Relaxed structures: In2GaP2As

Hydrostatic pressure was applied to In2GaP2As. The atoms and the lattice relaxed at each pressure.

In2GaP2As (Immm), unstable to distortion according to a learned potential, relaxed in PBEsol (VASP):
{"group": "Immm", "cell": {"a": 3.757, "b": 5.403, "c": 11.673}, "sites": [["As", "2b", 0, 0.5, 0.5], ["Ga", "2c", 0, 0, 0.5], ["In", "4i", 0, 0, 0.1789], ["P", "4j", 0, 0.5, 0.1525]]}

In2GaP2As (Immm), at 5 GPa, relaxed in r2SCAN (VASP):
{"group": "Immm", "cell": {"a": 3.728, "b": 5.344, "c": 11.493}, "sites": [["As", "2b", 0, 0.5, 0.5], ["Ga", "2c", 0, 0, 0.5], ["In", "4i", 0, 0, 0.1776], ["P", "4j", 0, 0.5, 0.1533]]}

In2GaP2As (Immm), at 5 GPa, relaxed in PBEsol (VASP):
{"group": "Immm", "cell": {"a": 3.684, "b": 5.307, "c": 11.494}, "sites": [["As", "2b", 0, 0.5, 0.5], ["Ga", "2c", 0, 0, 0.5], ["In", "4i", 0, 0, 0.1791], ["P", "4j", 0, 0.5, 0.1517]]}

In2GaP2As (Immm), at 10 GPa, relaxed in r2SCAN (VASP):
{"group": "Immm", "cell": {"a": 3.668, "b": 5.268, "c": 11.35}, "sites": [["As", "2b", 0, 0.5, 0.5], ["Ga", "2c", 0, 0, 0.5], ["In", "4i", 0, 0, 0.1779], ["P", "4j", 0, 0.5, 0.1527]]}

In2GaP2As (Immm), at 10 GPa, relaxed in PBEsol (VASP):
{"group": "Immm", "cell": {"a": 3.624, "b": 5.231, "c": 11.355}, "sites": [["As", "2b", 0, 0.5, 0.5], ["Ga", "2c", 0, 0, 0.5], ["In", "4i", 0, 0, 0.1794], ["P", "4j", 0, 0.5, 0.1511]]}

In2GaP2As (Immm), at 15 GPa, relaxed in r2SCAN (VASP):
{"group": "Immm", "cell": {"a": 3.619, "b": 5.203, "c": 11.234}, "sites": [["As", "2b", 0, 0.5, 0.5], ["Ga", "2c", 0, 0, 0.5], ["In", "4i", 0, 0, 0.1782], ["P", "4j", 0, 0.5, 0.1522]]}

In2GaP2As (Immm), at 15 GPa, relaxed in PBEsol (VASP):
{"group": "Immm", "cell": {"a": 3.574, "b": 5.167, "c": 11.242}, "sites": [["As", "2b", 0, 0.5, 0.5], ["Ga", "2c", 0, 0, 0.5], ["In", "4i", 0, 0, 0.1796], ["P", "4j", 0, 0.5, 0.1507]]}

In2GaP2As (Immm), at 20 GPa, relaxed in r2SCAN (VASP):
{"group": "Immm", "cell": {"a": 3.576, "b": 5.147, "c": 11.131}, "sites": [["As", "2b", 0, 0.5, 0.5], ["Ga", "2c", 0, 0, 0.5], ["In", "4i", 0, 0, 0.1784], ["P", "4j", 0, 0.5, 0.1518]]}

In2GaP2As (Immm), at 20 GPa, relaxed in PBEsol (VASP):
{"group": "Immm", "cell": {"a": 3.529, "b": 5.111, "c": 11.15}, "sites": [["As", "2b", 0, 0.5, 0.5], ["Ga", "2c", 0, 0, 0.5], ["In", "4i", 0, 0, 0.1798], ["P", "4j", 0, 0.5, 0.1503]]}
